Crystal record: Cd2SiMoO7 (Cm)

The starting structure is that of Cd2As2O7 (C2/m), with As replaced by equal parts of Si and Mo in one ordered arrangement.

Method
VASP relaxed the cell in PBEsol, with PBE PAW potentials (O, Si, Mo_sv, Cd), a 520 eV cutoff, Gaussian smearing of 0.02 eV. A copy was also relaxed with the machine-learned potential MACE-MPA-0.

Computing times, on virtual CPUs of a shared server
Method | k-points | One run
PBEsol (VASP) | 5×5×5 | 3.4 min on 1 CPU
MACE-MPA-0 | n/a | under 1 s on 1 CPU
One run is the wall time to compute the 11-atom cell from scratch, at fixed geometry with those k-points, plus any analysis of its bands, orbitals and charges, which differs between methods.

Structure
The crystal is monoclinic (Cm). Its primitive cell in extended XYZ format, in Å:
11
Lattice="-4.5739 -0.5856 3.2567 4.5739 -0.5856 3.2567 0 5.0696 0.0001" pbc="T T T"
O 1.361 0.477 5.055
O 1.521 3.393 1.632
O -1.521 3.393 1.632
O -1.361 0.477 5.055
O 0 3.661 6.355
O 0 3.58 3.717
O 0 0.839 2.356
Si 0 -0.426 4.983
Mo 0 4.306 1.593
Cd -1.787 1.846 3.351
Cd 1.787 1.846 3.351

Cd has 6 O at 2.21 to 2.52 Å; Si has 4 O at 1.64 to 1.69 Å; Mo has 5 O at 1.77 to 2.24 Å.

Stability
At 0 K, PBEsol finds no imaginary vibration at the zone centre.

Properties
Property | PBEsol | MACE-MPA-0
Band gap (eV) | 2.28 | n/a
Formation energy (eV/atom) | −1.944 | n/a
Volume per atom (Å³) | 13.73 | 14.38
Mean static permittivity | 10.8 | n/a
Bulk modulus (GPa) | 97 | 87
Long-wavelength refractive index | 2.05 | n/a
Shear modulus (GPa) | 32 | 31
Debye temperature from elasticity (K) | 351 | 350
Highest TO phonon at Γ (cm⁻¹) | 943 | 879

In PBEsol the gap is indirect; the valence edge is mainly O p; the conduction edge is mainly Mo d and O p.